KNaMg2Ge4O10F2 (C2/m)

KNaMg2Ge4O10F2 was derived from KNaMg2Si4O10F2 (C2/m) by replacing Si by Ge.

The DFT code relaxed the cell in r2SCAN, with the DFT code's soft PAW datasets, plane waves to 500 eV, Gaussian smearing of 0.02 eV. A copy was also relaxed with the hybrid HSE06 and PBEsol.

Computing times, on virtual CPUs of a shared Intel Xeon server
Method | k-points | One run
r2SCAN | 5×5×2 | 3 min on 2 CPUs
PBEsol | 5×5×2 | 79 s on 2 CPUs
r2SCAN+rVV10 | 5×5×2 | 1.9 min on 1 CPU
B3LYP | 4×4×2 | 5.7 min on 2 CPUs
HSE06 | 4×4×2 | 5.4 min on 2 CPUs
One run is the wall time to compute the 20-atom cell from scratch, at fixed geometry with those k-points, plus any analysis of its bands, orbitals and charges, which differs between methods. Semilocal runs correct the energies, forces and stresses of B3LYP and HSE06 for a coarse k-mesh, and a single run's time leaves them out.

The HSE06 k-mesh is coarse, which can put its gap about 0.05 eV off.

The crystal is monoclinic (C2/m). Its primitive cell in extended XYZ format, in Å:
20
Lattice="2.7405 -4.6839 -0.0055 2.7405 4.6839 -0.0055 -2.1187 0 10.4564" pbc="T T T"
O 1.053 0 8.713
O 2.31 0 1.732
O 2.703 -1.715 4.088
O 0.66 1.715 6.358
O 0.66 -1.715 6.358
O 2.703 1.715 4.088
O 1.887 -2.635 8.827
O 1.475 2.635 1.618
O 1.475 -2.635 1.618
O 1.887 2.635 8.827
F -0.334 0 4.165
F 3.697 0 6.28
Na 1.681 0 5.223
Mg 1.681 -3.146 5.223
Mg 1.681 3.146 5.223
Ge 2.69 -1.597 2.383
Ge 0.672 1.597 8.062
Ge 0.672 -1.597 8.062
Ge 2.69 1.597 2.383
K 0 0 0

Property | r2SCAN | HSE06 | PBEsol
Band gap (eV) | 4.20 | 5.37 | 3.39
Formation energy (eV/atom) | −2.347 | −2.235 | −2.196
Volume per atom (Å³) | 13.42 | 13.69 | 13.55
Mean static permittivity | n/a | n/a | 7.2
Bulk modulus (GPa) | n/a | n/a | 46
Harmonic-mean electron mass (m_e) | 0.445 | 0.438 | 0.441

In r2SCAN the gap is direct; the valence edge is mainly O p; the conduction edge is mainly Ge s, O s and K s.

At 0 K, r2SCAN finds no imaginary vibration at the zone centre.